Relaxed structures: In3GaAlP5

In In3GaAlP5 at 4 GPa, every P atom was replaced by N, As or Sb. Each began in the structure of In3GaAlP5, and the atoms and the lattice relaxed at 4 GPa within its symmetry.

In3GaAlP5 (Cm), at 4 GPa, relaxed in HSE06:
{"group": "Cm", "cell": {"a": 13.225, "b": 3.977, "c": 9.766, "beta": 119.48}, "sites": [["Al", "2a", 0.0027, 0, 0.0086], ["Ga", "2a", 0.0968, 0.5, 0.3909], ["In", "2a", 0.2001, 0, 0.7929], ["In", "2a", 0.2992, 0.5, 0.1995], ["In", "2a", 0.3994, 0, 0.6061], ["P", "2a", 0.0029, 0, 0.7702], ["P", "2a", 0.0924, 0.5, 0.1474], ["P", "2a", 0.1878, 0, 0.5279], ["P", "2a", 0.3096, 0.5, 0.95], ["P", "2a", 0.4093, 0, 0.3566]]}

In3GaAlN5 (Cm), at 4 GPa, relaxed in HSE06:
{"group": "Cm", "cell": {"a": 11.126, "b": 3.324, "c": 8.188, "beta": 119.77}, "sites": [["Al", "2a", 0.0024, 0, 0.0093], ["Ga", "2a", 0.0935, 0.5, 0.3852], ["In", "2a", 0.2017, 0, 0.7933], ["In", "2a", 0.2966, 0.5, 0.1969], ["In", "2a", 0.4006, 0, 0.6099], ["N", "2a", 0.0066, 0, 0.7835], ["N", "2a", 0.0852, 0.5, 0.14], ["N", "2a", 0.1841, 0, 0.5203], ["N", "2a", 0.318, 0.5, 0.9525], ["N", "2a", 0.4115, 0, 0.3591]]}

In3GaAlN5 (Cm), at 4 GPa, relaxed in PBEsol:
{"group": "Cm", "cell": {"a": 11.132, "b": 3.324, "c": 8.193, "beta": 119.78}, "sites": [["Al", "2a", 0.4972, 0.5, 0.9899], ["Ga", "2a", 0.4062, 0, 0.6147], ["In", "2a", 0.0995, 0.5, 0.3902], ["In", "2a", 0.2038, 0, 0.8033], ["In", "2a", 0.2987, 0.5, 0.2074], ["N", "2a", 0.0881, 0.5, 0.6407], ["N", "2a", 0.1819, 0, 0.0474], ["N", "2a", 0.3163, 0.5, 0.4806], ["N", "2a", 0.4151, 0, 0.8598], ["N", "2a", 0.4933, 0.5, 0.216]]}

In3GaAlN5 (Cm), at 4 GPa, relaxed in r2SCAN:
{"group": "Cm", "cell": {"a": 11.153, "b": 3.326, "c": 8.207, "beta": 119.75}, "sites": [["Al", "2a", 0.0025, 0, 0.0099], ["Ga", "2a", 0.0935, 0.5, 0.3849], ["In", "2a", 0.2014, 0, 0.7927], ["In", "2a", 0.2963, 0.5, 0.1966], ["In", "2a", 0.4006, 0, 0.6099], ["N", "2a", 0.0069, 0, 0.7847], ["N", "2a", 0.0846, 0.5, 0.14], ["N", "2a", 0.1836, 0, 0.5191], ["N", "2a", 0.3185, 0.5, 0.9527], ["N", "2a", 0.4122, 0, 0.3594]]}

In3GaAlAs5 (Cm), at 4 GPa, relaxed in HSE06:
{"group": "Cm", "cell": {"a": 13.668, "b": 4.113, "c": 10.094, "beta": 119.48}, "sites": [["Al", "2a", 0.4974, 0.5, 0.9916], ["As", "2a", 0.0912, 0.5, 0.6436], ["As", "2a", 0.1909, 0, 0.0501], ["As", "2a", 0.3117, 0.5, 0.4713], ["As", "2a", 0.4074, 0, 0.8528], ["As", "2a", 0.4972, 0.5, 0.2305], ["Ga", "2a", 0.403, 0, 0.6089], ["In", "2a", 0.1005, 0.5, 0.3938], ["In", "2a", 0.2008, 0, 0.8004], ["In", "2a", 0.2999, 0.5, 0.207]]}

In3GaAlAs5 (Cm), at 4 GPa, relaxed in PBEsol:
{"group": "Cm", "cell": {"a": 13.611, "b": 4.098, "c": 10.055, "beta": 119.5}, "sites": [["Al", "2a", 0.4971, 0.5, 0.9909], ["As", "2a", 0.0909, 0.5, 0.6433], ["As", "2a", 0.1912, 0, 0.0503], ["As", "2a", 0.3121, 0.5, 0.4722], ["As", "2a", 0.4073, 0, 0.8523], ["As", "2a", 0.4972, 0.5, 0.2302], ["Ga", "2a", 0.4029, 0, 0.6089], ["In", "2a", 0.1005, 0.5, 0.3937], ["In", "2a", 0.2008, 0, 0.8004], ["In", "2a", 0.3001, 0.5, 0.2077]]}

In3GaAlAs5 (Cm), at 4 GPa, relaxed in r2SCAN:
{"group": "Cm", "cell": {"a": 13.661, "b": 4.109, "c": 10.089, "beta": 119.48}, "sites": [["Al", "2a", 0.4973, 0.5, 0.9912], ["As", "2a", 0.0907, 0.5, 0.6433], ["As", "2a", 0.1908, 0, 0.0501], ["As", "2a", 0.3121, 0.5, 0.4721], ["As", "2a", 0.4075, 0, 0.8526], ["As", "2a", 0.4971, 0.5, 0.2298], ["Ga", "2a", 0.403, 0, 0.6092], ["In", "2a", 0.1005, 0.5, 0.3938], ["In", "2a", 0.2009, 0, 0.8004], ["In", "2a", 0.3001, 0.5, 0.2075]]}

In3GaAlSb5 (Cm), at 4 GPa, relaxed in HSE06:
{"group": "Cm", "cell": {"a": 14.629, "b": 4.409, "c": 10.805, "beta": 119.5}, "sites": [["Al", "2a", 0.4973, 0.5, 0.9916], ["Ga", "2a", 0.4021, 0, 0.6072], ["In", "2a", 0.1005, 0.5, 0.395], ["In", "2a", 0.2005, 0, 0.8002], ["In", "2a", 0.3005, 0.5, 0.207], ["Sb", "2a", 0.0919, 0.5, 0.6445], ["Sb", "2a", 0.1929, 0, 0.0507], ["Sb", "2a", 0.3104, 0.5, 0.4691], ["Sb", "2a", 0.4058, 0, 0.8512], ["Sb", "2a", 0.4981, 0.5, 0.2334]]}

In3GaAlSb5 (Cm), at 4 GPa, relaxed in PBEsol:
{"group": "Cm", "cell": {"a": 14.556, "b": 4.392, "c": 10.754, "beta": 119.54}, "sites": [["Al", "2a", 0.4971, 0.5, 0.9909], ["Ga", "2a", 0.4019, 0, 0.6071], ["In", "2a", 0.1006, 0.5, 0.3949], ["In", "2a", 0.2004, 0, 0.8001], ["In", "2a", 0.3007, 0.5, 0.2077], ["Sb", "2a", 0.0916, 0.5, 0.6443], ["Sb", "2a", 0.1932, 0, 0.0511], ["Sb", "2a", 0.3108, 0.5, 0.4699], ["Sb", "2a", 0.4056, 0, 0.8507], ["Sb", "2a", 0.4981, 0.5, 0.2332]]}

In3GaAlSb5 (Cm), at 4 GPa, relaxed in r2SCAN:
{"group": "Cm", "cell": {"a": 14.64, "b": 4.411, "c": 10.814, "beta": 119.48}, "sites": [["Al", "2a", 0.4973, 0.5, 0.9912], ["Ga", "2a", 0.4021, 0, 0.6073], ["In", "2a", 0.1006, 0.5, 0.395], ["In", "2a", 0.2004, 0, 0.8001], ["In", "2a", 0.3007, 0.5, 0.2075], ["Sb", "2a", 0.0915, 0.5, 0.6443], ["Sb", "2a", 0.1929, 0, 0.0508], ["Sb", "2a", 0.3107, 0.5, 0.4698], ["Sb", "2a", 0.4057, 0, 0.8508], ["Sb", "2a", 0.4981, 0.5, 0.233]]}
